Sr2Zn6Ga3 (P-62m)

The starting structure is a calculated one from the Alexandria database (agm003349828).

r2SCAN: meta-GGA DFT (our DFT code), gave the structure
PBEsol: plane-wave DFT (our DFT code), relaxed for itself
MACE-MPA-0: machine-learned potential, relaxed for itself

Computing times, on virtual CPUs of a shared AMD EPYC server
Method | k-points | One run
r2SCAN (our DFT code) | 5×5×8 | 1.7 min on 1 CPU
r2SCAN (GPAW) | 5×5×8 | not given
PBEsol (our DFT code) | 5×5×8 | 57 s on 1 CPU
r2SCAN+D3(BJ)-ATM (our DFT code) | 5×5×8 | 61 s on 1 CPU
HSE06 (our DFT code) | 5×5×8 | 1.9 min on 8 CPUs
MACE-MPA-0 | n/a | under 1 s on 1 CPU
One run is the wall time to compute the 11-atom cell from scratch, at fixed geometry with those k-points, plus any analysis of its bands, orbitals and charges, which differs between methods.

The density of states is a broadened average over interpolated bands, and can be 20% or more from the value at the Fermi level itself.

Property | r2SCAN | PBEsol | MACE-MPA-0
Formation energy (eV/atom) | −0.299 | −0.257 | −0.267
Volume per atom (Å³) | 20.15 | 19.59 | 20.89
Bulk modulus (GPa) | n/a | 56 | 42
Density of states within 0.4 eV of E_F (states/eV per atom) | 0.38 | 0.41 | n/a
Highest phonon at Γ (cm⁻¹) | n/a | 212 | 174

It has no band gap in r2SCAN, and the states at the Fermi level are mainly Ga p and Zn p. It has none in HSE06 either.

At 0 K, PBEsol finds no imaginary vibration at the zone centre.

The crystal is hexagonal (P-62m). Its primitive cell in extended XYZ format, in Å:
11
Lattice="7.762 0 0 -3.881 6.722 0 0 0 4.2489" pbc="T T T"
Zn -3.154 5.462 0
Zn 6.307 0 0
Zn 0.727 1.26 0
Zn -1.144 1.982 2.124
Zn 2.288 0 2.124
Zn 2.737 4.74 2.124
Ga -2.473 4.284 2.124
Ga 4.946 0 2.124
Ga 1.408 2.438 2.124
Sr 3.881 2.241 0
Sr 0 4.481 0